Relaxed structures: TiS3

In TiS3, one Ti atom in 8 was replaced by Ca, Cr or Ni. All runs used one cell of 32 atoms, in which the atoms and the lattice relaxed.

Ca substituting for Ti in TiS3 (P21/m), 1 in 8, relaxed in r2SCAN+rVV10:
32
Lattice="-5.0305 6.8984 -0.0156 -5.0305 -6.8984 -0.0156 3.8745 0 9.0112" pbc="T T T"
S -3.337 -2.046 1.433
S -8.368 0.321 1.417
S -5.368 -2.065 1.463
S -0.337 0.34 1.479
S -5.347 1.076 1.63
S -3.355 1.089 1.606
S -5.347 4.098 1.63
S -3.355 4.085 1.606
Ca -4.329 -4.311 2.879
Ti -4.346 -0.872 3.296
Ti 0.685 -0.852 3.312
Ti -4.345 2.587 3.363
S -1.745 -4.311 4.119
S -6.866 -0.86 4.07
S -1.836 -0.864 4.086
S -1.913 2.587 4.1
S -4.347 -2.504 4.959
S 0.684 0.78 4.975
S -4.35 0.856 5.016
S -4.35 4.317 5.016
Ti -1.833 -2.58 5.866
Ti -6.863 0.855 5.85
Ti -1.847 0.863 5.854
Ti -1.847 4.311 5.854
S -2.879 -4.311 7.32
S -5.846 -0.895 7.313
S -0.816 -0.829 7.329
S -0.819 2.587 7.325
S -0.844 -4.311 7.412
S -2.849 -0.873 7.357
S 2.182 -0.851 7.372
S -2.854 2.587 7.375

Ca substituting for Ti in TiS3 (P21/m), 1 in 8, relaxed in rVV10:
32
Lattice="-5.0785 6.9729 -0.0325 -5.0785 -6.9729 -0.0325 3.9415 0 9.0607" pbc="T T T"
S -5.402 -2.106 1.437
S -3.344 -2.087 1.401
S -8.423 0.343 1.368
S -0.323 0.363 1.47
S -5.382 1.076 1.599
S -3.363 1.088 1.571
S -3.363 4.142 1.571
S -5.382 4.154 1.599
Ca -4.348 -4.358 2.876
Ti -4.368 -0.889 3.283
Ti 0.71 -0.855 3.316
Ti -4.367 2.615 3.345
S -1.75 -4.358 4.127
S -6.917 -0.869 4.062
S -1.838 -0.874 4.095
S -1.91 2.615 4.104
S -4.374 -2.531 4.968
S 0.705 0.788 5
S -4.378 0.868 5.017
S -4.378 4.361 5.017
Ti -1.837 -2.609 5.897
Ti -6.916 0.866 5.864
Ti -1.857 0.874 5.883
Ti -1.857 4.356 5.883
S -5.887 -0.908 7.336
S -2.9 -4.358 7.369
S -2.869 -0.884 7.407
S 2.209 -0.859 7.439
S -0.808 -0.835 7.369
S -2.878 2.615 7.425
S -0.815 2.615 7.368
S -0.837 -4.358 7.464

Cr substituting for Ti in TiS3 (P21/m), 1 in 8, spin-polarized, relaxed in r2SCAN+rVV10:
32
Lattice="-5.0449 6.7717 0.0076 -5.0449 -6.7717 0.0076 3.8445 0 8.7202" pbc="T T T"
S -3.338 -2.517 1.462
S -8.383 0.824 1.469
S -5.401 0.795 1.55
S -3.366 0.852 1.533
S -3.366 4.227 1.533
S -5.401 4.284 1.55
S -5.342 -2.668 1.681
S -0.297 0.975 1.673
Cr -4.067 -4.232 3.006
Ti -4.402 2.539 3.045
Ti -4.356 -0.868 3.061
Ti 0.689 -0.825 3.054
S -1.833 -4.232 3.922
S -6.919 -0.853 3.931
S -1.874 -0.84 3.924
S -2.031 2.539 3.941
S -4.364 -2.608 4.765
S -4.423 0.827 4.82
S 0.681 0.916 4.758
S -4.423 4.252 4.82
Ti -1.884 -2.531 5.699
Ti -6.929 0.838 5.707
Ti -1.937 0.87 5.677
Ti -1.937 4.209 5.677
S -0.878 2.539 7.138
S -2.884 -4.232 7.209
S -0.847 -4.232 7.174
S -5.899 -0.872 7.165
S -2.894 -0.85 7.209
S -0.854 -0.821 7.158
S 2.151 -0.843 7.202
S -2.915 2.539 7.251

Cr substituting for Ti in TiS3 (P21/m), 1 in 8, spin-polarized, relaxed in rVV10:
32
Lattice="-5.0942 6.842 -0.0149 -5.0942 -6.842 -0.0149 3.9212 0 8.7975" pbc="T T T"
S -3.336 -2.547 1.439
S -8.43 0.837 1.424
S -5.426 0.8 1.524
S -3.364 0.859 1.505
S -5.426 4.331 1.524
S -3.364 4.272 1.505
S -5.367 -2.704 1.664
S -0.273 0.993 1.679
Cr -4.09 -4.276 2.996
Ti -4.42 2.566 3.032
Ti -4.371 -0.88 3.053
Ti 0.723 -0.831 3.068
S -1.837 -4.276 3.937
S -6.965 -0.862 3.928
S -1.871 -0.848 3.942
S -2.029 2.566 3.959
S -4.386 -2.638 4.778
S -4.447 0.835 4.832
S 0.708 0.928 4.793
S -4.447 4.297 4.832
Ti -1.889 -2.558 5.74
Ti -6.983 0.848 5.725
Ti -1.945 0.879 5.718
Ti -1.945 4.252 5.718
S -0.84 -4.276 7.229
S -5.946 -0.881 7.202
S -0.852 -0.829 7.217
S -0.871 2.566 7.191
S -2.906 -4.276 7.269
S -2.92 -0.86 7.265
S 2.174 -0.85 7.28
S -2.936 2.566 7.312

Ni substituting for Ti in TiS3 (P21/m), 1 in 8, relaxed in r2SCAN+rVV10:
32
Lattice="-5.0195 6.808 -0.022 -5.0195 -6.808 -0.022 3.8859 0 8.7658" pbc="T T T"
S -3.326 -2.349 1.334
S -8.346 0.647 1.312
S -5.345 0.809 1.507
S -3.31 0.904 1.5
S -3.31 4.202 1.5
S -5.345 4.297 1.507
S -5.255 -2.697 1.725
S -0.236 0.995 1.747
Ti -4.289 -0.846 3.005
Ti -4.381 2.553 3.012
Ti -4.289 5.952 3.005
Ni -4.865 -4.255 3.278
S -1.745 -4.255 3.888
S -1.803 -0.855 3.923
S -6.822 -0.847 3.901
S -1.915 2.553 4.005
S -4.341 -2.592 4.766
S -4.293 0.85 4.783
S 0.678 0.89 4.788
S -4.293 4.256 4.783
Ti -6.817 0.896 5.632
Ti -1.798 -2.598 5.654
Ti -1.81 0.818 5.733
Ti -1.81 4.288 5.733
S -2.794 -4.255 7.187
S -0.758 -4.255 7.169
S -2.836 -0.902 7.184
S -0.797 -0.881 7.177
S -5.816 -0.821 7.155
S 2.183 -0.8 7.206
S -0.777 2.553 7.175
S -2.811 2.553 7.253

Ni substituting for Ti in TiS3 (P21/m), 1 in 8, relaxed in rVV10:
32
Lattice="-5.0671 6.8937 -0.0486 -5.0671 -6.8937 -0.0486 3.9689 0 8.8509" pbc="T T T"
S -8.375 0.617 1.236
S -3.308 -2.341 1.285
S -5.362 0.827 1.48
S -3.297 0.927 1.479
S -3.297 4.243 1.479
S -5.362 4.343 1.48
S -5.255 -2.727 1.693
S -0.188 1.003 1.741
Ti -4.297 -0.851 2.99
Ti -4.394 2.585 3.008
Ti -4.297 6.022 2.99
Ni -4.875 -4.309 3.278
S -1.75 -4.309 3.909
S -6.862 -0.858 3.894
S -1.795 -0.866 3.943
S -1.917 2.585 4.035
S -4.36 -2.613 4.782
S -4.317 0.859 4.796
S 0.707 0.889 4.83
S -4.317 4.311 4.796
Ti -6.872 0.909 5.648
Ti -1.805 -2.632 5.696
Ti -1.814 0.827 5.779
Ti -1.814 4.344 5.779
S -2.819 -4.309 7.247
S -0.754 -4.309 7.227
S -2.862 -0.914 7.239
S -0.794 -0.894 7.241
S -5.861 -0.829 7.193
S -0.77 2.585 7.233
S 2.205 -0.81 7.287
S -2.833 2.585 7.316
